Relaxed structures: Zr2SSe2Te

In Zr2SSe2Te, one Te atom in 8 (site 2 of 2) was replaced by I or Bi. All runs used one cell of 48 atoms, in which the atoms and the lattice relaxed.

I substituting for Te (site 2 of 2) in Zr2SSe2Te (P3m1), 1 in 8, relaxed in r2SCAN+D3(BJ):
{"group": "P3m1", "cell": {"a": 7.425, "c": 26.22}, "sites": [["I", "1a", 0, 0, 0.4421], ["S", "1a", 0, 0, 0.9405], ["S", "1c", "2/3", "1/3", 0.6883], ["S", "3d", 0.1665, 0.333, 0.688], ["S", "3d", 0.5, 0, 0.9405], ["Se", "1a", 0, 0, 0.3064], ["Se", "1c", "2/3", "1/3", 0.0583], ["Se", "1c", "2/3", "1/3", 0.1853], ["Se", "1c", "2/3", "1/3", 0.5669], ["Se", "3d", 0.0032, 0.5016, 0.3033], ["Se", "3d", 0.1662, 0.3324, 0.1851], ["Se", "3d", 0.1668, 0.3336, 0.5667], ["Se", "3d", 0.167, 0.334, 0.0581], ["Te", "1a", 0, 0, 0.8114], ["Te", "3d", 0.5, 0, 0.8114], ["Te", "3d", 0.5001, 0.0003, 0.4396], ["Zr", "1a", 0, 0, 0.121], ["Zr", "1a", 0, 0, 0.6315], ["Zr", "1c", "2/3", "1/3", 0.3634], ["Zr", "1c", "2/3", "1/3", 0.8876], ["Zr", "3d", 0, 0.5, 0.1217], ["Zr", "3d", 0.1667, 0.3334, 0.8876], ["Zr", "3d", 0.1695, 0.339, 0.3646], ["Zr", "3d", 0.5001, 0.0002, 0.6325]]}

I substituting for Te (site 2 of 2) in Zr2SSe2Te (P3m1), 1 in 8, relaxed in PBE+D3(BJ):
{"group": "P3m1", "cell": {"a": 7.356, "c": 25.41}, "sites": [["I", "1a", 0, 0, 0.4442], ["S", "1a", 0, 0, 0.9424], ["S", "1c", "2/3", "1/3", 0.6927], ["S", "3d", 0.0007, 0.5004, 0.9426], ["S", "3d", 0.1639, 0.3277, 0.6903], ["Se", "1a", 0, 0, 0.3035], ["Se", "1c", "2/3", "1/3", 0.0548], ["Se", "1c", "2/3", "1/3", 0.187], ["Se", "1c", "2/3", "1/3", 0.5667], ["Se", "3d", 0.0027, 0.5014, 0.3008], ["Se", "3d", 0.1665, 0.3331, 0.0549], ["Se", "3d", 0.1666, 0.3333, 0.1871], ["Se", "3d", 0.1698, 0.3396, 0.5645], ["Te", "1a", 0, 0, 0.808], ["Te", "3d", 0.5002, 0.0005, 0.4429], ["Te", "3d", 0.5003, 0.0006, 0.8085], ["Zr", "1a", 0, 0, 0.1215], ["Zr", "1a", 0, 0, 0.6264], ["Zr", "1c", "2/3", "1/3", 0.3632], ["Zr", "1c", "2/3", "1/3", 0.8886], ["Zr", "3d", 0.0002, 0.5001, 0.1208], ["Zr", "3d", 0.1666, 0.3332, 0.8879], ["Zr", "3d", 0.1692, 0.3384, 0.3646], ["Zr", "3d", 0.5001, 0.0001, 0.6354]]}

Bi substituting for Te (site 2 of 2) in Zr2SSe2Te (P3m1), 1 in 8, relaxed in r2SCAN+D3(BJ):
{"group": "P3m1", "cell": {"a": 7.388, "c": 26.407}, "sites": [["Bi", "1a", 0, 0, 0.4523], ["S", "1a", 0, 0, 0.9403], ["S", "1c", "2/3", "1/3", 0.6881], ["S", "3d", 0.1679, 0.3358, 0.6892], ["S", "3d", 0.5001, 0.0002, 0.9402], ["Se", "1a", 0, 0, 0.3033], ["Se", "1c", "2/3", "1/3", 0.0574], ["Se", "1c", "2/3", "1/3", 0.184], ["Se", "1c", "2/3", "1/3", 0.567], ["Se", "3d", 0.1656, 0.3312, 0.5684], ["Se", "3d", 0.1665, 0.3331, 0.1839], ["Se", "3d", 0.1668, 0.3335, 0.0573], ["Se", "3d", 0.5009, 0.0018, 0.3029], ["Te", "1a", 0, 0, 0.8117], ["Te", "3d", 0.0002, 0.5001, 0.8115], ["Te", "3d", 0.5003, 0.0006, 0.44], ["Zr", "1a", 0, 0, 0.1203], ["Zr", "1a", 0, 0, 0.6367], ["Zr", "1c", "2/3", "1/3", 0.3662], ["Zr", "1c", "2/3", "1/3", 0.8873], ["Zr", "3d", 0.0001, 0.5, 0.1206], ["Zr", "3d", 0.1667, 0.3334, 0.8875], ["Zr", "3d", 0.1681, 0.3362, 0.3615], ["Zr", "3d", 0.5002, 0.0004, 0.632]]}

Bi substituting for Te (site 2 of 2) in Zr2SSe2Te (P3m1), 1 in 8, relaxed in PBE+D3(BJ):
{"group": "P3m1", "cell": {"a": 7.308, "c": 25.576}, "sites": [["Bi", "1a", 0, 0, 0.4586], ["S", "1a", 0, 0, 0.9428], ["S", "1c", "2/3", "1/3", 0.6899], ["S", "3d", 0.1692, 0.3383, 0.6913], ["S", "3d", 0.5004, 0.0008, 0.9426], ["Se", "1a", 0, 0, 0.3015], ["Se", "1c", "2/3", "1/3", 0.0546], ["Se", "1c", "2/3", "1/3", 0.1864], ["Se", "1c", "2/3", "1/3", 0.5637], ["Se", "3d", 0.1644, 0.3288, 0.5659], ["Se", "3d", 0.1662, 0.3325, 0.1862], ["Se", "3d", 0.167, 0.334, 0.0543], ["Se", "3d", 0.5003, 0.0006, 0.3], ["Te", "1a", 0, 0, 0.8088], ["Te", "3d", 0.0005, 0.5003, 0.8083], ["Te", "3d", 0.5006, 0.0012, 0.4434], ["Zr", "1a", 0, 0, 0.12], ["Zr", "1a", 0, 0, 0.6389], ["Zr", "1c", "2/3", "1/3", 0.3652], ["Zr", "1c", "2/3", "1/3", 0.8876], ["Zr", "3d", 0.0002, 0.5001, 0.1204], ["Zr", "3d", 0.1667, 0.3334, 0.8882], ["Zr", "3d", 0.1687, 0.3373, 0.362], ["Zr", "3d", 0.5005, 0.001, 0.6314]]}
